Relaxed structures: ScSb

Hydrostatic pressure was applied to ScSb. The atoms and the lattice relaxed at each pressure.

ScSb (P63/mmc), relaxed in LDA (VASP):
{"group": "P6_3/mmc", "cell": {"a": 4.06, "c": 6.83}, "sites": [["Sb", "2c", "1/3", "2/3", 0.25], ["Sc", "2a", 0, 0, 0]]}

ScSb (P63/mmc), relaxed in N12 (VASP):
{"group": "P6_3/mmc", "cell": {"a": 4.049, "c": 6.857}, "sites": [["Sb", "2c", "1/3", "2/3", 0.25], ["Sc", "2a", 0, 0, 0]]}

ScSb (P63/mmc), relaxed in r2SCAN+rVV10 (VASP):
{"group": "P6_3/mmc", "cell": {"a": 4.146, "c": 6.941}, "sites": [["Sb", "2c", "1/3", "2/3", 0.25], ["Sc", "2a", 0, 0, 0]]}

ScSb (P63/mmc), relaxed in HSEsol (our DFT code):
{"group": "P6_3/mmc", "cell": {"a": 4.108, "c": 6.878}, "sites": [["Sb", "2c", "1/3", "2/3", 0.25], ["Sc", "2a", 0, 0, 0]]}

ScSb (P63/mmc), at 0.5 GPa, relaxed in r2SCAN (our DFT code):
{"group": "P6_3/mmc", "cell": {"a": 4.145, "c": 6.935}, "sites": [["Sb", "2c", "1/3", "2/3", 0.25], ["Sc", "2a", 0, 0, 0]]}

ScSb (P63/mmc), at 0.5 GPa, relaxed in PBEsol (our DFT code):
{"group": "P6_3/mmc", "cell": {"a": 4.083, "c": 6.877}, "sites": [["Sb", "2c", "1/3", "2/3", 0.25], ["Sc", "2a", 0, 0, 0]]}

ScSb (P63/mmc), at 0.5 GPa, relaxed in LDA (VASP):
{"group": "P6_3/mmc", "cell": {"a": 4.049, "c": 6.821}, "sites": [["Sb", "2c", "1/3", "2/3", 0.25], ["Sc", "2a", 0, 0, 0]]}

ScSb (P63/mmc), at 0.5 GPa, relaxed in N12 (VASP):
{"group": "P6_3/mmc", "cell": {"a": 4.037, "c": 6.848}, "sites": [["Sb", "2c", "1/3", "2/3", 0.25], ["Sc", "2a", 0, 0, 0]]}

ScSb (P63/mmc), at 0.5 GPa, relaxed in r2SCAN+rVV10 (VASP):
{"group": "P6_3/mmc", "cell": {"a": 4.135, "c": 6.93}, "sites": [["Sb", "2c", "1/3", "2/3", 0.25], ["Sc", "2a", 0, 0, 0]]}

ScSb (P63/mmc), at 0.5 GPa, relaxed in HSE06 (our DFT code):
{"group": "P6_3/mmc", "cell": {"a": 4.137, "c": 6.919}, "sites": [["Sb", "2c", "1/3", "2/3", 0.25], ["Sc", "2a", 0, 0, 0]]}

ScSb (P63/mmc), at 0.5 GPa, relaxed in HSEsol (our DFT code):
{"group": "P6_3/mmc", "cell": {"a": 4.098, "c": 6.867}, "sites": [["Sb", "2c", "1/3", "2/3", 0.25], ["Sc", "2a", 0, 0, 0]]}

ScSb (P63/mmc), at 1 GPa, relaxed in r2SCAN (our DFT code):
{"group": "P6_3/mmc", "cell": {"a": 4.134, "c": 6.923}, "sites": [["Sb", "2c", "1/3", "2/3", 0.25], ["Sc", "2a", 0, 0, 0]]}

ScSb (P63/mmc), at 1 GPa, relaxed in PBEsol (our DFT code):
{"group": "P6_3/mmc", "cell": {"a": 4.072, "c": 6.867}, "sites": [["Sb", "2c", "1/3", "2/3", 0.25], ["Sc", "2a", 0, 0, 0]]}

ScSb (P63/mmc), at 1 GPa, relaxed in LDA (VASP):
{"group": "P6_3/mmc", "cell": {"a": 4.039, "c": 6.812}, "sites": [["Sb", "2c", "1/3", "2/3", 0.25], ["Sc", "2a", 0, 0, 0]]}

ScSb (P63/mmc), at 1 GPa, relaxed in N12 (VASP):
{"group": "P6_3/mmc", "cell": {"a": 4.026, "c": 6.84}, "sites": [["Sb", "2c", "1/3", "2/3", 0.25], ["Sc", "2a", 0, 0, 0]]}

ScSb (P63/mmc), at 1 GPa, relaxed in r2SCAN+rVV10 (VASP):
{"group": "P6_3/mmc", "cell": {"a": 4.124, "c": 6.919}, "sites": [["Sb", "2c", "1/3", "2/3", 0.25], ["Sc", "2a", 0, 0, 0]]}

ScSb (P63/mmc), at 1 GPa, relaxed in HSE06 (our DFT code):
{"group": "P6_3/mmc", "cell": {"a": 4.127, "c": 6.908}, "sites": [["Sb", "2c", "1/3", "2/3", 0.25], ["Sc", "2a", 0, 0, 0]]}

ScSb (P63/mmc), at 1 GPa, relaxed in HSEsol (our DFT code):
{"group": "P6_3/mmc", "cell": {"a": 4.088, "c": 6.856}, "sites": [["Sb", "2c", "1/3", "2/3", 0.25], ["Sc", "2a", 0, 0, 0]]}

ScSb (P63/mmc), at 2 GPa, relaxed in r2SCAN (our DFT code):
{"group": "P6_3/mmc", "cell": {"a": 4.113, "c": 6.902}, "sites": [["Sb", "2c", "1/3", "2/3", 0.25], ["Sc", "2a", 0, 0, 0]]}

ScSb (P63/mmc), at 2 GPa, relaxed in PBEsol (our DFT code):
{"group": "P6_3/mmc", "cell": {"a": 4.052, "c": 6.848}, "sites": [["Sb", "2c", "1/3", "2/3", 0.25], ["Sc", "2a", 0, 0, 0]]}

ScSb (P63/mmc), at 2 GPa, relaxed in LDA (VASP):
{"group": "P6_3/mmc", "cell": {"a": 4.019, "c": 6.794}, "sites": [["Sb", "2c", "1/3", "2/3", 0.25], ["Sc", "2a", 0, 0, 0]]}

ScSb (P63/mmc), at 2 GPa, relaxed in N12 (VASP):
{"group": "P6_3/mmc", "cell": {"a": 4.004, "c": 6.824}, "sites": [["Sb", "2c", "1/3", "2/3", 0.25], ["Sc", "2a", 0, 0, 0]]}

ScSb (P63/mmc), at 2 GPa, relaxed in r2SCAN+rVV10 (VASP):
{"group": "P6_3/mmc", "cell": {"a": 4.104, "c": 6.898}, "sites": [["Sb", "2c", "1/3", "2/3", 0.25], ["Sc", "2a", 0, 0, 0]]}

ScSb (P63/mmc), at 2 GPa, relaxed in HSE06 (our DFT code):
{"group": "P6_3/mmc", "cell": {"a": 4.106, "c": 6.886}, "sites": [["Sb", "2c", "1/3", "2/3", 0.25], ["Sc", "2a", 0, 0, 0]]}

ScSb (P63/mmc), at 2 GPa, relaxed in HSEsol (our DFT code):
{"group": "P6_3/mmc", "cell": {"a": 4.068, "c": 6.836}, "sites": [["Sb", "2c", "1/3", "2/3", 0.25], ["Sc", "2a", 0, 0, 0]]}
